CrFe2ZnN (P4/mmm)

CrFe2ZnN was derived from MnFe2ZnN (P4/mmm) by replacing Mn by Cr.

Method
Our DFT code relaxed the cell in r2SCAN, with our DFT code's soft PAW datasets, plane waves to 500 eV, Gaussian smearing of 0.1 eV. A copy was also relaxed with PBEsol (our DFT code) and the machine-learned potential MACE-MPA-0.

Computing times, on virtual CPUs of a shared AMD EPYC server
Method | k-points | One run
r2SCAN (our DFT code) | 10×10×10 | 83 s on 1 CPU
PBEsol (our DFT code) | 10×10×10 | 52 s on 1 CPU
r2SCAN+SOC (VASP) | 10×10×10 | not given
SCAN (VASP) | 10×10×10 | not given
MACE-MPA-0 | n/a | under 1 s on 1 CPU
PBEsol+DMFT (w2dynamics) | 16×16×16 | not given
One run is the wall time to compute the 5-atom cell from scratch, at fixed geometry with those k-points, plus any analysis of its bands, orbitals and charges, which differs between methods. DMFT's k-points and times are for primitive cells, which can have fewer atoms, and one run covers its bands and all the iterations of its loop.

r2SCAN tends to overstate a metal's moments. The density of states is a broadened average over interpolated bands, and can be 20% or more from the value at the Fermi level itself. Bulk CrFe2ZnN was computed with parallel spins. At its relaxed geometry under PBEsol, the lower of two antiparallel starts ends within 15 meV per magnetic atom, so the true order is left open. That test may not hold for r2SCAN, which finds much larger moments.

Structure
data_CrFe2ZnN
_symmetry_space_group_name_H-M 'P4/mmm'
_symmetry_Int_Tables_number 123
_cell_length_a 3.806
_cell_length_b 3.806
_cell_length_c 3.785
_cell_angle_alpha 90
_cell_angle_beta 90
_cell_angle_gamma 90
loop_
_atom_site_label
_atom_site_fract_x
_atom_site_fract_y
_atom_site_fract_z
N1 0 0 0.5
Cr1 0 0 0
Fe1 0 0.5 0.5
Zn1 0.5 0.5 0

Properties
Property | r2SCAN | PBEsol | MACE-MPA-0
Formation energy (eV/atom) | −0.064 | −0.227 | −0.167
Spin moment per atom (μB) | 1.16 | 0.63 | n/a
Volume per atom (Å³) | 10.96 | 10.32 | 11.02
Bulk modulus (GPa) | n/a | 206 | 145
Density of states at E_F (states/eV per atom) | 0.75 | 0.92 | n/a
Shear modulus (GPa) | n/a | 131 | 78

It has no band gap in r2SCAN, and the states at the Fermi level are mainly Fe d and Cr d. The hybrid HSE06 in our DFT code has no result, as its electronic state failed the program's own checks. The hybrid HSE06 in the program VASP has no result, as it failed a test of convergence. Dynamical mean-field theory (PBEsol+DMFT in w2dynamics; U = 5.7 eV and J = 0.7 eV on Cr d; U = 7.2 eV and J = 0.82 eV on Fe d; a static U of 6 eV on N p) describes the paramagnet at 600 K. Such results depend on U and J, and some true Mott insulators stay metals. The paramagnet is a metal whose quasiparticles are damped, so its mass enhancement is rough. It has a mass enhancement of 3.5 and unscreened d moments of up to 1.6 μB.

Stability
At 0 K, r2SCAN finds no imaginary vibration at the zone centre.